SrZr2Pt2 (I4/mmm)

The starting structure is a calculated one from the Open Quantum Materials Database.

Structure relaxed by r2SCAN in our DFT code. Relaxed separately: PBEsol (our DFT code).

Computing times, on virtual CPUs of a shared AMD EPYC server
Method | k-points | One run
r2SCAN (our DFT code) | 9×9×9 | 55 s on 1 CPU
PBEsol (our DFT code) | 9×9×9 | 30 s on 1 CPU
MS2 (GPAW) | 9×9×9 | not given
MS1 (VASP) | 9×9×9 | not given
HSE06 (our DFT code) | 7×7×7 | 49 s on 4 CPUs
HSE12s (our DFT code) | 7×7×7 | 57 s on 4 CPUs
One run is the wall time to compute the 5-atom cell from scratch, at fixed geometry with those k-points, plus any analysis of its bands, orbitals and charges, which differs between methods.

The plasma energy is the unscreened one, from the bands' slopes on the Fermi surface, which was sampled on a fine grid of its own, and not on the k-mesh. It is not the plasmon's energy, which is shifted by transitions between bands. Among metals that have been measured, Drude fits to optical data mostly come within 10% of such values for simple and noble metals. They are up to about 40% lower for transition metals and their compounds, and lower still for strongly correlated ones. The mean over directions is a root mean square. Spin-orbit coupling can matter with Pt: in tests on metals with 5d elements, it lowered the plasma energy by 5% typically and 17% at most. The resistivity is only the part that phonons cause in a perfect, ordered crystal, by the Boltzmann equation with harmonic phonons and no thermal expansion. In tests, half of 74 compounds measured 1.1 to 2 times r2SCAN's value, or 1.2 to 2.1 times PBEsol's, in part from their defects. A quarter measured more, carbides often several times as much, and a few about a third less than was computed. Spin-orbit coupling is left out, and can matter with Pt: in tests with Ta, W, Re, Ir and Pt, leaving it out put the resistivity 4 to 36% low. The mean over directions is the inverse of the mean conductivity, and is near a polycrystal's value.

The crystal is tetragonal (I4/mmm). Its primitive cell in fractional coordinates:
a, b, c = 4.688, 4.688, 6.349 Å; α, β, γ = 111.67°, 68.33°, 90°
Sr 0 0 0
Zr 0.75 0.75 0.5
Zr 0.25 0.25 0.5
Pt 0.3755 0.6245 0.2489
Pt 0.6245 0.3755 0.7511

At 0 K, r2SCAN finds no imaginary vibration in a supercell of 135 atoms.

Formation energy (eV/atom): r2SCAN gives −0.907, PBEsol gives −0.791
Volume per atom (Å³): r2SCAN gives 23.81, PBEsol gives 23.20
Resistivity from phonons at 300 K (mean over directions), in μΩ cm: r2SCAN gives 21.5, PBEsol gives 19.9
Drude plasma energy (mean over directions), in eV: r2SCAN gives 3.49, PBEsol gives 3.49

It has no band gap in r2SCAN. It has none in HSE06 or HSE12s either.